Relaxed structures: MoWS4

In strained MoWS4, one S atom in 16 (next to 3 Mo) was replaced by N, P or Cl. All runs used one cell of 24 atoms, in which the atoms and the lattice normal to the strained plane relaxed.

N substituting for S (next to 3 Mo) in MoWS4 (P-6m2), under -1% of biaxial strain in the (0001) plane, 1 in 16, relaxed in rev-vdW-DF2 (VASP):
{"group": "P3m1", "cell": {"a": 6.239, "c": 12.335}, "sites": [["Mo", "1c", "2/3", "1/3", 0.7439], ["Mo", "3d", 0.1595, 0.3189, 0.7454], ["N", "1a", 0, 0, 0.6637], ["S", "1a", 0, 0, 0.8841], ["S", "1c", "2/3", "1/3", 0.1212], ["S", "1c", "2/3", "1/3", 0.3798], ["S", "3d", 0.001, 0.5005, 0.8716], ["S", "3d", 0.0017, 0.5009, 0.6171], ["S", "3d", 0.1661, 0.3322, 0.3797], ["S", "3d", 0.1671, 0.3342, 0.1212], ["W", "1a", 0, 0, 0.2499], ["W", "3d", 0, 0.5, 0.2507]]}

P substituting for S (next to 3 Mo) in MoWS4 (P-6m2), under -1% of biaxial strain in the (0001) plane, 1 in 16, relaxed in rev-vdW-DF2 (VASP):
{"group": "P3m1", "cell": {"a": 6.239, "c": 12.232}, "sites": [["Mo", "1c", "2/3", "1/3", 0.7466], ["Mo", "3d", 0.1667, 0.3334, 0.7473], ["P", "1a", 0, 0, 0.6166], ["S", "1a", 0, 0, 0.8762], ["S", "1c", "2/3", "1/3", 0.1226], ["S", "1c", "2/3", "1/3", 0.3829], ["S", "3d", 0.0007, 0.5003, 0.6185], ["S", "3d", 0.1658, 0.3316, 0.3831], ["S", "3d", 0.1669, 0.3338, 0.1222], ["S", "3d", 0.5014, 0.0028, 0.8767], ["W", "1a", 0, 0, 0.2524], ["W", "3d", 0.0002, 0.5001, 0.2531]]}

Cl substituting for S (next to 3 Mo) in MoWS4 (P-6m2), under -1% of biaxial strain in the (0001) plane, 1 in 16, relaxed in rev-vdW-DF2 (VASP):
{"group": "P3m1", "cell": {"a": 6.239, "c": 12.475}, "sites": [["Cl", "1a", 0, 0, 0.6112], ["Mo", "1c", "2/3", "1/3", 0.7516], ["Mo", "3d", 0.1674, 0.3348, 0.7512], ["S", "1a", 0, 0, 0.8776], ["S", "1c", "2/3", "1/3", 0.1217], ["S", "1c", "2/3", "1/3", 0.378], ["S", "3d", 0.0033, 0.5017, 0.8785], ["S", "3d", 0.1666, 0.3332, 0.122], ["S", "3d", 0.1668, 0.3337, 0.3779], ["S", "3d", 0.5007, 0.0013, 0.6237], ["W", "1a", 0, 0, 0.2501], ["W", "3d", 0.5001, 0.0003, 0.2499]]}
